Relaxed structures: Hf3N4

In Hf3N4, one N atom in 16 was replaced by C or Ge. All runs used one cell of 28 atoms, in which the atoms and the lattice relaxed.

C substituting for N in Hf3N4 (I-43d), 1 in 16, relaxed in r2SCAN (VASP):
{"group": "R3", "cell": {"a": 9.455, "c": 11.617}, "sites": [["C", "3a", 0, 0, 0.571], ["Hf", "9b", 0.0412, 0.8327, 0.2076], ["Hf", "9b", 0.0417, 0.2082, 0.9581], ["Hf", "9b", 0.042, 0.8344, 0.7077], ["Hf", "9b", 0.0427, 0.2086, 0.4576], ["N", "3a", 0, 0, 0.0653], ["N", "3a", 0, 0, 0.3134], ["N", "3a", 0, 0, 0.8185], ["N", "9b", 0.1224, 0.3765, 0.3112], ["N", "9b", 0.1225, 0.3768, 0.8119], ["N", "9b", 0.1228, 0.7455, 0.5621], ["N", "9b", 0.1233, 0.7458, 0.0611]]}

C substituting for N in Hf3N4 (I-43d), 1 in 16, relaxed in PBEsol (VASP):
{"group": "R3", "cell": {"a": 9.386, "c": 11.534}, "sites": [["C", "3a", 0, 0, 0.5733], ["Hf", "9b", 0.0414, 0.8328, 0.2079], ["Hf", "9b", 0.0417, 0.2082, 0.9582], ["Hf", "9b", 0.0423, 0.834, 0.7082], ["Hf", "9b", 0.0424, 0.2085, 0.4577], ["N", "3a", 0, 0, 0.069], ["N", "3a", 0, 0, 0.3171], ["N", "3a", 0, 0, 0.8217], ["N", "9b", 0.1199, 0.3796, 0.8107], ["N", "9b", 0.1202, 0.7403, 0.5608], ["N", "9b", 0.1203, 0.3798, 0.3096], ["N", "9b", 0.1207, 0.7407, 0.0598]]}

Ge substituting for N in Hf3N4 (I-43d), 1 in 16, relaxed in r2SCAN (VASP):
{"group": "R3", "cell": {"a": 9.488, "c": 12.093}, "sites": [["Ge", "3a", 0, 0, 0.5775], ["Hf", "9b", 0.0467, 0.225, 0.4485], ["Hf", "9b", 0.0482, 0.206, 0.9553], ["Hf", "9b", 0.0493, 0.8384, 0.2071], ["Hf", "9b", 0.0512, 0.8267, 0.7156], ["N", "3a", 0, 0, 0.0599], ["N", "3a", 0, 0, 0.3028], ["N", "3a", 0, 0, 0.8209], ["N", "9b", 0.1217, 0.7484, 0.0623], ["N", "9b", 0.1229, 0.3802, 0.8149], ["N", "9b", 0.1229, 0.3765, 0.3115], ["N", "9b", 0.1247, 0.7454, 0.5644]]}

Ge substituting for N in Hf3N4 (I-43d), 1 in 16, relaxed in PBEsol (VASP):
{"group": "R3", "cell": {"a": 9.416, "c": 11.926}, "sites": [["Ge", "3a", 0, 0, 0.5813], ["Hf", "9b", 0.0433, 0.2058, 0.9567], ["Hf", "9b", 0.0456, 0.2224, 0.447], ["Hf", "9b", 0.0475, 0.8364, 0.2077], ["Hf", "9b", 0.0499, 0.8247, 0.7184], ["N", "3a", 0, 0, 0.066], ["N", "3a", 0, 0, 0.3106], ["N", "3a", 0, 0, 0.8263], ["N", "9b", 0.1185, 0.738, 0.5623], ["N", "9b", 0.1199, 0.3828, 0.3079], ["N", "9b", 0.1199, 0.7413, 0.0596], ["N", "9b", 0.1199, 0.3844, 0.8123]]}
